Relaxed structures: SrAuMnAs2

Shear strain was applied to SrAuMnAs2 between [001] and [100]. The strain is the decrease of the right angle between them, in hundredths of a radian. Only the atoms relaxed in the strained cells.

SrAuMnAs2 (I-4m2), spin-polarized, unstable to distortion according to a learned potential, relaxed in PBEsol (VASP):
{"group": "I-4m2", "cell": {"a": 4.15, "c": 12.154}, "sites": [["As", "4e", 0, 0, 0.3763], ["Au", "2d", 0, 0.5, 0.75], ["Mn", "2c", 0, 0.5, 0.25], ["Sr", "2a", 0, 0, 0]]}

SrAuMnAs2 (I-4m2), +1.8% shear strain between [001] and [100], spin-polarized, relaxed in PBEsol (VASP):
{"group": "Cm", "cell": {"a": 12.772, "b": 4.149, "c": 4.149, "beta": 107.92}, "sites": [["As", "2a", 0.1236, 0.5, 0.6275], ["As", "2a", 0.3764, 0, 0.3739], ["Au", "2a", 0.25, 0.5, 0.2474], ["Mn", "2a", 0.25, 0, 0.7504], ["Sr", "2a", 0, 0, 0.0007]]}

SrAuMnAs2 (I-4m2), +3.6% shear strain between [001] and [100], spin-polarized, relaxed in PBEsol (VASP):
{"group": "Cm", "cell": {"a": 12.702, "b": 4.149, "c": 4.15, "beta": 106.99}, "sites": [["As", "2a", 0.1236, 0.5, 0.6311], ["As", "2a", 0.3764, 0, 0.3719], ["Au", "2a", 0.2499, 0.5, 0.2444], ["Mn", "2a", 0.25, 0, 0.7511], ["Sr", "2a", 0, 0, 0.0015]]}

SrAuMnAs2 (I-4m2), +5.4% shear strain between [001] and [100], spin-polarized, relaxed in PBEsol (VASP):
{"group": "Cm", "cell": {"a": 12.633, "b": 4.149, "c": 4.15, "beta": 106.06}, "sites": [["As", "2a", 0.1237, 0.5, 0.6349], ["As", "2a", 0.3764, 0, 0.3695], ["Au", "2a", 0.2499, 0.5, 0.2418], ["Mn", "2a", 0.25, 0, 0.7516], ["Sr", "2a", 0, 0, 0.0021]]}
